Relaxed structures: Hf2MoSi6

In Hf2MoSi6, every Mo atom was replaced by Ti, Ta or W. Each began in the structure of Hf2MoSi6, and the atoms and the lattice relaxed within its symmetry.

Hf2MoSi6 (C222), relaxed in PBEsol (our DFT code):
{"group": "C222", "cell": {"a": 4.782, "b": 8.404, "c": 6.644}, "sites": [["Hf", "4k", 0.25, 0.25, 0.336], ["Mo", "2b", 0, 0.5, 0], ["Si", "4g", 0, 0.1639, 0], ["Si", "8l", 0.2378, 0.0771, 0.674]]}

Hf2MoSi6 (C222), relaxed in AM05 (VASP):
{"group": "C222", "cell": {"a": 4.769, "b": 8.383, "c": 6.638}, "sites": [["Hf", "4k", 0.25, 0.25, 0.336], ["Mo", "2b", 0, 0.5, 0], ["Si", "4g", 0, 0.1637, 0], ["Si", "8l", 0.238, 0.077, 0.674]]}

Hf2MoSi6 (C222), relaxed in rMS-RPBEl (VASP):
{"group": "C222", "cell": {"a": 4.806, "b": 8.453, "c": 6.669}, "sites": [["Hf", "4k", 0.25, 0.25, 0.336], ["Mo", "2b", 0, 0.5, 0], ["Si", "4g", 0, 0.1637, 0], ["Si", "8l", 0.2367, 0.0768, 0.6743]]}

Hf2MoSi6 (C222), relaxed in rSCAN (GPAW):
{"group": "C222", "cell": {"a": 4.813, "b": 8.483, "c": 6.663}, "sites": [["Hf", "4k", 0.25, 0.25, 0.336], ["Mo", "2b", 0, 0.5, 0], ["Si", "4g", 0, 0.1632, 0], ["Si", "8l", 0.2357, 0.0763, 0.6748]]}

Hf2TiSi6 (C222), relaxed in r2SCAN (our DFT code):
{"group": "C222", "cell": {"a": 4.842, "b": 8.475, "c": 6.744}, "sites": [["Hf", "4k", 0.25, 0.25, 0.3348], ["Si", "4g", 0, 0.1591, 0], ["Si", "8l", 0.2416, 0.0777, 0.6729], ["Ti", "2b", 0, 0.5, 0]]}

Hf2TiSi6 (C222), relaxed in AM05 (VASP):
{"group": "C222", "cell": {"a": 4.806, "b": 8.397, "c": 6.72}, "sites": [["Hf", "4k", 0.25, 0.25, 0.3351], ["Si", "4g", 0, 0.1611, 0], ["Si", "8l", 0.2434, 0.0784, 0.673], ["Ti", "2b", 0, 0.5, 0]]}

Hf2TiSi6 (C222), relaxed in rMS-RPBEl (VASP):
{"group": "C222", "cell": {"a": 4.849, "b": 8.477, "c": 6.759}, "sites": [["Hf", "4k", 0.25, 0.25, 0.3348], ["Si", "4g", 0, 0.1601, 0], ["Si", "8l", 0.2422, 0.0784, 0.6725], ["Ti", "2b", 0, 0.5, 0]]}

Hf2TiSi6 (C222), relaxed in rSCAN (GPAW):
{"group": "C222", "cell": {"a": 4.849, "b": 8.493, "c": 6.754}, "sites": [["Hf", "4k", 0.25, 0.25, 0.3349], ["Si", "4g", 0, 0.159, 0], ["Si", "8l", 0.2418, 0.0777, 0.673], ["Ti", "2b", 0, 0.5, 0]]}

Hf2TaSi6 (C222), relaxed in PBEsol (our DFT code):
{"group": "C222", "cell": {"a": 4.836, "b": 8.425, "c": 6.72}, "sites": [["Hf", "4k", 0.25, 0.25, 0.3337], ["Si", "4g", 0, 0.1624, 0], ["Si", "8l", 0.2389, 0.0787, 0.6698], ["Ta", "2b", 0, 0.5, 0]]}

Hf2TaSi6 (C222), relaxed in AM05 (VASP):
{"group": "C222", "cell": {"a": 4.823, "b": 8.404, "c": 6.713}, "sites": [["Hf", "4k", 0.25, 0.25, 0.3338], ["Si", "4g", 0, 0.1622, 0], ["Si", "8l", 0.239, 0.0787, 0.6698], ["Ta", "2b", 0, 0.5, 0]]}

Hf2TaSi6 (C222), relaxed in rMS-RPBEl (VASP):
{"group": "C222", "cell": {"a": 4.859, "b": 8.472, "c": 6.744}, "sites": [["Hf", "4k", 0.25, 0.25, 0.3339], ["Si", "4g", 0, 0.1623, 0], ["Si", "8l", 0.2381, 0.0783, 0.6701], ["Ta", "2b", 0, 0.5, 0]]}

Hf2TaSi6 (C222), relaxed in rSCAN (GPAW):
{"group": "C222", "cell": {"a": 4.869, "b": 8.497, "c": 6.739}, "sites": [["Hf", "4k", 0.25, 0.25, 0.3338], ["Si", "4g", 0, 0.1617, 0], ["Si", "8l", 0.237, 0.0778, 0.6705], ["Ta", "2b", 0, 0.5, 0]]}

Hf2WSi6 (C222), relaxed in PBEsol (our DFT code):
{"group": "C222", "cell": {"a": 4.785, "b": 8.391, "c": 6.642}, "sites": [["Hf", "4k", 0.25, 0.25, 0.335], ["Si", "4g", 0, 0.1638, 0], ["Si", "8l", 0.2372, 0.0776, 0.6732], ["W", "2b", 0, 0.5, 0]]}

Hf2WSi6 (C222), relaxed in AM05 (VASP):
{"group": "C222", "cell": {"a": 4.77, "b": 8.367, "c": 6.634}, "sites": [["Hf", "4k", 0.25, 0.25, 0.335], ["Si", "4g", 0, 0.1636, 0], ["Si", "8l", 0.2374, 0.0776, 0.6733], ["W", "2b", 0, 0.5, 0]]}

Hf2WSi6 (C222), relaxed in rMS-RPBEl (VASP):
{"group": "C222", "cell": {"a": 4.806, "b": 8.437, "c": 6.664}, "sites": [["Hf", "4k", 0.25, 0.25, 0.3351], ["Si", "4g", 0, 0.1636, 0], ["Si", "8l", 0.2362, 0.0773, 0.6737], ["W", "2b", 0, 0.5, 0]]}

Hf2WSi6 (C222), relaxed in rSCAN (GPAW):
{"group": "C222", "cell": {"a": 4.815, "b": 8.465, "c": 6.658}, "sites": [["Hf", "4k", 0.25, 0.25, 0.3351], ["Si", "4g", 0, 0.1632, 0], ["Si", "8l", 0.2352, 0.0769, 0.6742], ["W", "2b", 0, 0.5, 0]]}
